Relaxed structures: Na2SiO3

Biaxial strain was applied to Na2SiO3 in the (010) plane. Positive strain is tensile. The atoms and the rest of the lattice relaxed, so that the only stress is the imposed one.

Na2SiO3 (Cmc21), relaxed in PBEsol+D3 (SIESTA):
{"group": "Cmc2_1", "cell": {"a": 10.448, "b": 6.071, "c": 4.77}, "sites": [["Na", "8b", 0.1643, 0.3385, 0.5296], ["O", "4a", 0, 0.0896, 0.6471], ["O", "8b", 0.132, 0.2907, 0.0484], ["Si", "4a", 0, 0.1597, 0.9921]]}

Na2SiO3 (Cmc21), -2.4% biaxial strain in the (010) plane, relaxed in PBEsol (VASP):
{"group": "Cmc2_1", "cell": {"a": 10.295, "b": 6.219, "c": 4.704}, "sites": [["Na", "8b", 0.1649, 0.3454, 0.5317], ["O", "4a", 0, 0.0864, 0.6445], ["O", "8b", 0.1319, 0.2888, 0.0481], ["Si", "4a", 0, 0.157, 0.991]]}

Na2SiO3 (Cmc21), -2.4% biaxial strain in the (010) plane, relaxed in PBEsol+D3 (SIESTA):
{"group": "Cmc2_1", "cell": {"a": 10.196, "b": 6.2, "c": 4.658}, "sites": [["Na", "8b", 0.1638, 0.3463, 0.533], ["O", "4a", 0, 0.0897, 0.6392], ["O", "8b", 0.1335, 0.2904, 0.049], ["Si", "4a", 0, 0.1578, 0.9919]]}

Na2SiO3 (Cmc21), -1.2% biaxial strain in the (010) plane, relaxed in PBEsol (VASP):
{"group": "Cmc2_1", "cell": {"a": 10.421, "b": 6.158, "c": 4.761}, "sites": [["Na", "8b", 0.1651, 0.342, 0.53], ["O", "4a", 0, 0.0864, 0.6484], ["O", "8b", 0.1312, 0.2889, 0.0478], ["Si", "4a", 0, 0.1577, 0.9912]]}

Na2SiO3 (Cmc21), -1.2% biaxial strain in the (010) plane, relaxed in PBEsol+D3 (SIESTA):
{"group": "Cmc2_1", "cell": {"a": 10.321, "b": 6.136, "c": 4.715}, "sites": [["Na", "8b", 0.1641, 0.3425, 0.5313], ["O", "4a", 0, 0.0897, 0.6432], ["O", "8b", 0.1327, 0.2905, 0.0487], ["Si", "4a", 0, 0.1587, 0.9919]]}

Na2SiO3 (Cmc21), +1.2% biaxial strain in the (010) plane, relaxed in PBEsol (VASP):
{"group": "Cmc2_1", "cell": {"a": 10.675, "b": 6.038, "c": 4.877}, "sites": [["Na", "8b", 0.1653, 0.3353, 0.4736], ["O", "4a", 0, 0.0861, 0.3439], ["O", "8b", 0.1296, 0.2892, 0.9527], ["Si", "4a", 0, 0.1591, 0.0082]]}

Na2SiO3 (Cmc21), +1.2% biaxial strain in the (010) plane, relaxed in PBEsol+D3 (SIESTA):
{"group": "Cmc2_1", "cell": {"a": 10.572, "b": 6.004, "c": 4.83}, "sites": [["Na", "8b", 0.1645, 0.3342, 0.4724], ["O", "4a", 0, 0.0894, 0.3486], ["O", "8b", 0.1313, 0.2911, 0.9518], ["Si", "4a", 0, 0.1608, 0.0076]]}

Na2SiO3 (Cmc21), +2.4% biaxial strain in the (010) plane, relaxed in PBEsol (VASP):
{"group": "Cmc2_1", "cell": {"a": 10.801, "b": 5.978, "c": 4.935}, "sites": [["Na", "8b", 0.1653, 0.3318, 0.4755], ["O", "4a", 0, 0.0859, 0.3401], ["O", "8b", 0.1288, 0.2894, 0.953], ["Si", "4a", 0, 0.1598, 0.0078]]}

Na2SiO3 (Cmc21), +2.4% biaxial strain in the (010) plane, relaxed in PBEsol+D3 (SIESTA):
{"group": "Cmc2_1", "cell": {"a": 10.697, "b": 5.939, "c": 4.887}, "sites": [["Na", "8b", 0.1646, 0.3301, 0.4742], ["O", "4a", 0, 0.0893, 0.3447], ["O", "8b", 0.1307, 0.2914, 0.9522], ["Si", "4a", 0, 0.1618, 0.0073]]}

Na2SiO3 (Cmc21), +2.4% biaxial strain in the (010) plane, other dimensions held, relaxed in PBEsol (VASP):
{"group": "Cmc2_1", "cell": {"a": 10.801, "b": 6.098, "c": 4.935}, "sites": [["Na", "8b", 0.1649, 0.3352, 0.4747], ["O", "4a", 0, 0.0829, 0.3393], ["O", "8b", 0.1284, 0.2879, 0.9542], ["Si", "4a", 0, 0.1582, 0.0076]]}

Na2SiO3 (Cmc21), +2.4% biaxial strain in the (010) plane, other dimensions held, relaxed in PBEsol+D3 (SIESTA):
{"group": "Cmc2_1", "cell": {"a": 10.697, "b": 6.071, "c": 4.887}, "sites": [["Na", "8b", 0.164, 0.3343, 0.4735], ["O", "4a", 0, 0.0861, 0.3441], ["O", "8b", 0.1302, 0.2899, 0.9534], ["Si", "4a", 0, 0.1599, 0.0071]]}
